Relaxed structures: Pb2Bi2S5

Sheets with different numbers of (0001) layers were taken from layered Pb2Bi2S5, stacked as in the bulk. Indices refer to the conventional cell of the ordered crystal (P-3m1). Each sheet stands free in vacuum, and its atoms and in-plane lattice relaxed.

Pb2Bi2S5 (P-3m1), relaxed in r2SCAN+rVV10 (VASP):
{"group": "P-3m1", "cell": {"a": 4.091, "c": 16.249}, "sites": [["Bi", "2c", 0, 0, 0.331], ["Pb", "2d", "1/3", "2/3", 0.1094], ["S", "1a", 0, 0, 0], ["S", "2d", "1/3", "2/3", 0.4159], ["S", "2d", "1/3", "2/3", 0.7824]]}

Pb2Bi2S5 (P-3m1), relaxed in rev-vdW-DF2 (Quantum ESPRESSO):
{"group": "P-3m1", "cell": {"a": 4.105, "c": 16.169}, "sites": [["Bi", "2c", 0, 0, 0.3331], ["Pb", "2d", "1/3", "2/3", 0.1101], ["S", "1a", 0, 0, 0], ["S", "2d", "1/3", "2/3", 0.4195], ["S", "2d", "1/3", "2/3", 0.781]]}

A sheet of Pb2Bi2S5 (P-3m1), 1 layer, relaxed in r2SCAN+rVV10 (VASP):
9
Lattice="4.0822 0 0 -2.0411 3.5353 0 0 0 26.5726" pbc="T T F"
S 2.041 1.178 6.506
Bi 0 0 7.889
S 0 2.357 9.739
Pb 2.041 1.178 11.504
S 0 0 13.286
Pb 0 2.357 15.069
S 2.041 1.178 16.834
Bi 0 0 18.684
S 0 2.357 20.067

A sheet of Pb2Bi2S5 (P-3m1), 1 layer, relaxed in rev-vdW-DF2 (Quantum ESPRESSO):
9
Lattice="4.0931 0 0 -2.0465 3.5447 0 0 0 26.5726" pbc="T T F"
S 2.047 1.182 6.477
Bi 0 0 7.877
S 0 2.363 9.731
Pb 2.047 1.182 11.499
S 0 0 13.286
Pb 0 2.363 15.073
S 2.047 1.182 16.841
Bi 0 0 18.695
S 0 2.363 20.096

A sheet of Pb2Bi2S5 (P-3m1), 2 layers, relaxed in r2SCAN+rVV10 (VASP):
18
Lattice="4.0884 0 0 -2.0442 3.5407 0 0 0 42.7432" pbc="T T F"
S 2.044 1.18 6.488
Bi 0 0 7.868
S 0 2.36 9.714
Pb 2.044 1.18 11.475
S 0 0 13.254
Pb 0 2.36 15.032
S 2.044 1.18 16.792
Bi 0 0 18.634
S 0 2.36 20.014
S 2.044 1.18 22.73
Bi 0 0 24.109
S 0 2.36 25.951
Pb 2.044 1.18 27.711
S 0 0 29.489
Pb 0 2.36 31.268
S 2.044 1.18 33.029
Bi 0 0 34.876
S 0 2.36 36.255

A sheet of Pb2Bi2S5 (P-3m1), 2 layers, relaxed in rev-vdW-DF2 (Quantum ESPRESSO):
18
Lattice="4.0989 0 0 -2.0494 3.5497 0 0 0 42.7432" pbc="T T F"
S 2.049 1.183 6.476
Bi 0 0 7.873
S 0 2.366 9.725
Pb 2.049 1.183 11.488
S 0 0 13.273
Pb 0 2.366 15.055
S 2.049 1.183 16.82
Bi 0 0 18.666
S 0 2.366 20.068
S 2.049 1.183 22.675
Bi 0 0 24.077
S 0 2.366 25.924
Pb 2.049 1.183 27.688
S 0 0 29.47
Pb 0 2.366 31.255
S 2.049 1.183 33.018
Bi 0 0 34.87
S 0 2.366 36.267
